Relaxed structures: Cd8STe7

In Cd8STe7, one Te atom in 14 (site 4 of 4) was replaced by Se or Br. All runs used one cell of 32 atoms, in which the atoms and the lattice relaxed.

Cd8STe7 (Amm2), relaxed in r2SCAN:
{"group": "Amm2", "cell": {"a": 9.196, "b": 9.194, "c": 12.832}, "sites": [["Cd", "4c", 0.2313, 0, 0.0072], ["Cd", "4c", 0.2487, 0, 0.5001], ["Cd", "4d", 0, 0.2314, 0.2396], ["Cd", "4e", 0.5, 0.2499, 0.2532], ["S", "2a", 0, 0, 0.1239], ["Te", "2a", 0, 0, 0.6277], ["Te", "2b", 0.5, 0, 0.1232], ["Te", "2b", 0.5, 0, 0.6256], ["Te", "8f", 0.2437, 0.2488, 0.8748]]}

Cd8STe7 (Amm2), relaxed in PBEsol:
{"group": "Amm2", "cell": {"a": 9.113, "b": 9.111, "c": 12.671}, "sites": [["Cd", "4c", 0.2313, 0, 0.0071], ["Cd", "4c", 0.2486, 0, 0.5002], ["Cd", "4d", 0, 0.2312, 0.2397], ["Cd", "4e", 0.5, 0.2497, 0.2531], ["S", "2a", 0, 0, 0.1239], ["Te", "2a", 0, 0, 0.628], ["Te", "2b", 0.5, 0, 0.1229], ["Te", "2b", 0.5, 0, 0.6257], ["Te", "8f", 0.2438, 0.2488, 0.8748]]}

Cd8STe7 (Amm2), relaxed in r2SCAN+D3(BJ):
{"group": "Amm2", "cell": {"a": 9.145, "b": 9.143, "c": 12.745}, "sites": [["Cd", "4c", 0.2314, 0, 0.0072], ["Cd", "4c", 0.2487, 0, 0.5002], ["Cd", "4d", 0, 0.2312, 0.2394], ["Cd", "4e", 0.5, 0.2497, 0.2533], ["S", "2a", 0, 0, 0.1238], ["Te", "2a", 0, 0, 0.628], ["Te", "2b", 0.5, 0, 0.1229], ["Te", "2b", 0.5, 0, 0.6258], ["Te", "8f", 0.2435, 0.2488, 0.8748]]}

Cd8STe7 (Amm2), relaxed in HSE06:
{"group": "Amm2", "cell": {"a": 9.166, "b": 9.164, "c": 12.934}, "sites": [["Cd", "4c", 0.2315, 0, 0.0072], ["Cd", "4c", 0.2488, 0, 0.4999], ["Cd", "4d", 0, 0.2318, 0.2398], ["Cd", "4e", 0.5, 0.2498, 0.7532], ["S", "2a", 0, 0, 0.1242], ["Te", "2a", 0, 0, 0.6272], ["Te", "2b", 0.5, 0, 0.1236], ["Te", "2b", 0.5, 0, 0.6255], ["Te", "8f", 0.2437, 0.2487, 0.8748]]}

Se substituting for Te (site 4 of 4) in Cd8STe7 (Amm2), 1 in 14, relaxed in r2SCAN:
32
Lattice="0 -9.1573 0 9.1582 0 0 0 0 12.7797" pbc="T T T"
Cd 2.114 0 0.089
Cd 7.045 0 0.089
Te 0 -4.579 1.627
Te 4.579 -4.579 1.6
S 0 0 1.593
Te 4.579 0 1.571
Cd 0 -7.043 3.091
Cd 0 -2.115 3.091
Cd 4.579 -6.867 3.239
Cd 4.579 -2.291 3.239
Te 2.246 -6.879 4.822
Te 6.912 -6.879 4.822
Te 2.246 -2.278 4.822
Te 6.912 -2.278 4.822
Cd 2.124 -4.579 6.483
Cd 7.034 -4.579 6.483
Cd 2.379 0 6.479
Cd 6.779 0 6.479
S 0 -4.579 7.973
Te 4.579 -4.579 7.974
Te 0 0 8.005
Se 4.579 0 8
Cd 0 -6.704 9.447
Cd 0 -2.453 9.447
Cd 4.579 -6.962 9.541
Cd 4.579 -2.195 9.541
Te 2.252 -6.894 11.151
Te 6.906 -6.894 11.151
Te 2.252 -2.263 11.151
Te 6.906 -2.263 11.151
Cd 2.287 -4.579 12.751
Cd 6.872 -4.579 12.751

Se substituting for Te (site 4 of 4) in Cd8STe7 (Amm2), 1 in 14, relaxed in PBEsol:
32
Lattice="0 -9.0757 0 9.0761 0 0 0 0 12.6211" pbc="T T T"
Cd 2.094 0 0.088
Cd 6.982 0 0.088
Te 4.538 0 1.549
Te 0 -4.538 1.611
Te 4.538 -4.538 1.581
S 0 0 1.572
Cd 0 -6.981 3.052
Cd 0 -2.094 3.052
Cd 4.538 -6.807 3.198
Cd 4.538 -2.269 3.198
Te 2.226 -6.817 4.762
Te 6.85 -6.817 4.762
Te 2.226 -2.258 4.762
Te 6.85 -2.258 4.762
Cd 2.105 -4.538 6.402
Cd 6.971 -4.538 6.402
Cd 2.356 0 6.398
Cd 6.72 0 6.398
S 0 -4.538 7.873
Te 4.538 -4.538 7.872
Te 0 0 7.909
Se 4.538 0 7.902
Cd 0 -6.643 9.33
Cd 0 -2.433 9.33
Cd 4.538 -6.897 9.424
Cd 4.538 -2.179 9.424
Te 2.232 -6.832 11.013
Te 6.844 -6.832 11.013
Te 2.232 -2.244 11.013
Te 6.844 -2.244 11.013
Cd 2.265 -4.538 12.595
Cd 6.811 -4.538 12.595

Se substituting for Te (site 4 of 4) in Cd8STe7 (Amm2), 1 in 14, relaxed in HSE06:
32
Lattice="0 -9.128 0 9.1285 0 0 0 0 12.8794" pbc="T T T"
Cd 2.109 0 0.091
Cd 7.019 0 0.091
Te 0 -4.564 1.633
Te 4.564 -4.564 1.612
S 0 0 1.606
Te 4.564 0 1.59
Cd 0 -7.017 3.115
Cd 0 -2.111 3.115
Cd 4.564 -6.842 3.265
Cd 4.564 -2.285 3.265
Te 2.238 -6.856 4.858
Te 6.89 -6.856 4.858
Te 2.238 -2.272 4.858
Te 6.89 -2.272 4.858
Cd 2.118 -4.564 6.533
Cd 7.01 -4.564 6.533
Cd 2.37 0 6.524
Cd 6.759 0 6.524
S 0 -4.564 8.038
Te 4.564 -4.564 8.039
Te 0 0 8.065
Se 4.564 0 8.06
Cd 0 -6.685 9.525
Cd 0 -2.443 9.525
Cd 4.564 -6.94 9.617
Cd 4.564 -2.188 9.617
Te 2.245 -6.873 11.239
Te 6.884 -6.873 11.239
Te 2.245 -2.255 11.239
Te 6.884 -2.255 11.239
Cd 2.281 -4.564 12.849
Cd 6.848 -4.564 12.849

Br substituting for Te (site 4 of 4) in Cd8STe7 (Amm2), 1 in 14, relaxed in r2SCAN:
32
Lattice="0 -9.2056 0 9.2295 0 0 0 0 12.8657" pbc="T T T"
Cd 2.127 0 0.153
Cd 7.102 0 0.153
Te 0 -4.603 1.629
Te 4.615 -4.603 1.595
S 0 0 1.626
Te 4.615 0 1.583
Cd 0 -7.072 3.087
Cd 0 -2.133 3.087
Cd 4.615 -6.909 3.233
Cd 4.615 -2.297 3.233
Te 2.27 -6.884 4.832
Te 6.96 -6.884 4.832
Te 2.27 -2.321 4.832
Te 6.96 -2.321 4.832
Cd 2.195 0 6.381
Cd 7.035 0 6.381
Cd 2.11 -4.603 6.533
Cd 7.12 -4.603 6.533
S 0 -4.603 8.018
Te 4.615 -4.603 7.965
Br 4.615 0 8.039
Te 0 0 8.125
Cd 0 -6.693 9.519
Cd 0 -2.513 9.519
Cd 4.615 -6.795 9.748
Cd 4.615 -2.411 9.748
Te 2.247 -6.946 11.239
Te 6.982 -6.946 11.239
Te 2.247 -2.26 11.239
Te 6.982 -2.26 11.239
Cd 2.293 -4.603 12.838
Cd 6.936 -4.603 12.838

Br substituting for Te (site 4 of 4) in Cd8STe7 (Amm2), 1 in 14, relaxed in PBEsol:
32
Lattice="0 -9.1171 0 9.1588 0 0 0 0 12.6822" pbc="T T T"
Cd 2.112 0 0.16
Cd 7.047 0 0.16
Te 0 -4.559 1.61
Te 4.579 -4.559 1.569
S 0 0 1.605
Te 4.579 0 1.56
Cd 0 -7.007 3.049
Cd 0 -2.11 3.049
Cd 4.579 -6.842 3.187
Cd 4.579 -2.275 3.187
Te 2.254 -6.818 4.761
Te 6.905 -6.818 4.761
Te 2.254 -2.3 4.761
Te 6.905 -2.3 4.761
Cd 2.182 0 6.302
Cd 6.977 0 6.302
Cd 2.089 -4.559 6.432
Cd 7.07 -4.559 6.432
Te 4.579 -4.559 7.822
S 0 -4.559 7.899
Br 4.579 0 7.921
Te 0 0 8.023
Cd 0 -6.624 9.393
Cd 0 -2.493 9.393
Cd 4.579 -6.723 9.6
Cd 4.579 -2.394 9.6
Te 2.233 -6.883 11.078
Te 6.926 -6.883 11.078
Te 2.233 -2.234 11.078
Te 6.926 -2.234 11.078
Cd 2.275 -4.559 12.653
Cd 6.883 -4.559 12.653

Br substituting for Te (site 4 of 4) in Cd8STe7 (Amm2), 1 in 14, relaxed in r2SCAN+D3(BJ):
32
Lattice="0 -9.1537 0 9.1826 0 0 0 0 12.7694" pbc="T T T"
Cd 2.116 0 0.157
Cd 7.066 0 0.157
Te 0 -4.577 1.618
Te 4.591 -4.577 1.58
S 0 0 1.616
Te 4.591 0 1.57
Cd 0 -7.033 3.065
Cd 0 -2.121 3.065
Cd 4.591 -6.869 3.211
Cd 4.591 -2.285 3.211
Te 2.258 -6.847 4.797
Te 6.925 -6.847 4.797
Te 2.258 -2.307 4.797
Te 6.925 -2.307 4.797
Cd 2.192 0 6.346
Cd 6.99 0 6.346
Cd 2.097 -4.577 6.482
Cd 7.085 -4.577 6.482
Te 4.591 -4.577 7.893
S 0 -4.577 7.957
Br 4.591 0 7.977
Te 0 0 8.071
Cd 0 -6.654 9.45
Cd 0 -2.5 9.45
Cd 4.591 -6.759 9.666
Cd 4.591 -2.394 9.666
Te 2.237 -6.911 11.153
Te 6.945 -6.911 11.153
Te 2.237 -2.243 11.153
Te 6.945 -2.243 11.153
Cd 2.281 -4.577 12.738
Cd 6.901 -4.577 12.738

Br substituting for Te (site 4 of 4) in Cd8STe7 (Amm2), 1 in 14, relaxed in HSE06:
32
Lattice="0 -9.1984 0 9.2024 0 0 0 0 12.9741" pbc="T T T"
Cd 2.123 0 0.144
Cd 7.08 0 0.144
Te 0 -4.599 1.636
Te 4.601 -4.599 1.612
S 0 0 1.633
Te 4.601 0 1.605
Cd 0 -7.064 3.106
Cd 0 -2.135 3.106
Cd 4.601 -6.902 3.262
Cd 4.601 -2.297 3.262
Te 2.259 -6.874 4.869
Te 6.944 -6.874 4.869
Te 2.259 -2.325 4.869
Te 6.944 -2.325 4.869
Cd 2.179 0 6.412
Cd 7.024 0 6.412
Cd 2.108 -4.599 6.597
Cd 7.094 -4.599 6.597
S 0 -4.599 8.097
Te 4.601 -4.599 8.056
Br 4.601 0 8.101
Te 0 0 8.182
Cd 0 -6.695 9.6
Cd 0 -2.503 9.6
Cd 4.601 -6.793 9.839
Cd 4.601 -2.405 9.839
Te 2.237 -6.938 11.342
Te 6.966 -6.938 11.342
Te 2.237 -2.26 11.342
Te 6.966 -2.26 11.342
Cd 2.289 -4.599 12.95
Cd 6.914 -4.599 12.95
